Relaxed structures: NbN

The outermost plane of Nb on both faces of a (10-10) film of NbN was replaced by In, Hf or Ta. The film has 12 atoms in its cell. They relaxed, at the in-plane lattice that an earlier step gave it.

A (10-10) film of NbN, about 8 Å thick, with In for the outermost Nb, relaxed in PBE:
12
Lattice="2.9831 0 0 0 5.5696 0 0 0 19.4567" pbc="T T F"
In 0 1.392 5.645
N 1.492 2.832 7.312
N 1.492 5.522 7.312
Nb 0 4.177 8.006
Nb 1.492 1.392 8.781
N 0 0 9.728
N 0 2.785 9.728
Nb 1.492 4.177 10.675
Nb 0 1.392 11.451
N 1.492 0.047 12.144
N 1.492 2.738 12.144
In 0 4.177 13.812
